Relaxed structures: InGa2AlO6

In InGa2AlO6, every In atom was replaced by Sc or Lu. Each began in the structure of InGa2AlO6, and the atoms and the lattice relaxed within its symmetry.

ScGa2AlO6 (R3), relaxed in PBE (Quantum ESPRESSO):
{"group": "R3", "cell": {"a": 5.081, "c": 13.552}, "sites": [["Al", "3a", 0, 0, 0.1484], ["Ga", "3a", 0, 0, 0.3577], ["Ga", "3a", 0, 0, 0.6456], ["O", "9b", 0.0095, 0.6491, 0.4152], ["O", "9b", 0.0236, 0.302, 0.2477], ["Sc", "3a", 0, 0, 0.8594]]}

LuGa2AlO6 (R3), relaxed in PBE (Quantum ESPRESSO) (doubtful):
{"group": "R3", "cell": {"a": 5.15, "c": 13.527}, "sites": [["Al", "3a", 0, 0, 0.1474], ["Ga", "3a", 0, 0, 0.357], ["Ga", "3a", 0, 0, 0.6469], ["Lu", "3a", 0, 0, 0.8671], ["O", "9b", 0.0054, 0.6448, 0.4133], ["O", "9b", 0.0295, 0.4052, 0.9139]]}
